Crystal record: Sn4TiGeO8 (P3m1)

This crystal was built from Mg2SiO4 (P-3m1) by replacing 50% of the Si by Ge in an ordered pattern, then replacing Si by Ti, then replacing Mg by Sn.

We optimised the atoms and lattice with plane-wave HSE06 in our DFT code, keeping the symmetry. For comparison we relaxed it with r2SCAN (our DFT code) and the machine-learned potential SevenNet-0.

Computing times, on virtual CPUs of a shared AMD EPYC server
Method | k-points | One run
HSE06 (our DFT code) | 5×5×5 | 44 s on 6 CPUs
r2SCAN (our DFT code) | 5×5×5 | 77 s on 1 CPU
TPSS (VASP) | 5×5×5 | not given
MS1 (VASP) | 5×5×5 | not given
Hartree-Fock (our DFT code) | 3×3×3 | 90 s on 2 CPUs
SevenNet-0 | n/a | under 1 s on 1 CPU
PBEsol+DMFT (w2dynamics) | 6×6×6 | not given
One run is the wall time to compute the 14-atom cell from scratch, at fixed geometry with those k-points, plus any analysis of its bands, orbitals and charges, which differs between methods. Semilocal runs correct the energies, forces and stresses of Hartree-Fock (our DFT code) for a coarse k-mesh, and a single run's time leaves them out. DMFT's k-points and times are for primitive cells, which can have fewer atoms, and one run covers its bands and all the iterations of its loop.

A machine-learned potential finds that this structure, once disturbed, distorts and gains at least 105 meV per atom.

The crystal is trigonal, P3m1 (No. 156), with a = 6.857 Å, c = 5.764 Å. Its sites are O 1b (1/3, 2/3, 0.768), 1c (2/3, 1/3, 0.262), 3d (0.1937, 0.3875, 0.187), 3d (0.3996, 0.1998, 0.784); Sn 1a (0, 0, 0.011), 3d (0.5001, 0.0002, 0.512); Ge 1b (1/3, 2/3, 0.071); Ti 1c (2/3, 1/3, 0.940).

At 0 K, HSE06 finds it unstable, with imaginary vibration at the zone centre (down to 194i cm⁻¹).

Property | Method and value
Band gap (eV) | HSE06 gives 2.44, r2SCAN gives 1.79
Formation energy (eV/atom) | HSE06 gives −1.408, r2SCAN gives −1.522, SevenNet-0 gives −1.546
Volume per atom (Å³) | HSE06 gives 16.76, r2SCAN gives 16.62, SevenNet-0 gives 17.61
Harmonic-mean electron mass (m_e) | r2SCAN gives 1.406
Harmonic-mean hole mass (m_e) | r2SCAN gives 2.14

In HSE06 the gap is indirect. Hartree-Fock typically makes a semiconductor's gap 5.9 eV too wide. Hartree-Fock in our DFT code disagrees on the band gap, giving 7.52 eV. TPSS in the program VASP disagrees on the harmonic-mean electron mass, giving 0.944 m_e. Dynamical mean-field theory (PBEsol+DMFT in w2dynamics; U = 4.6 eV and J = 0.57 eV on Ti d; a static U of 8 eV on O p) describes the paramagnet at 600 K. Such results depend on U and J, and a gap is typically 0.6 eV off. The paramagnet is an insulator, whose states are 5% Ti d just below the gap and 26% just above. It has a gap of about 2.5 eV and no large unscreened d moment.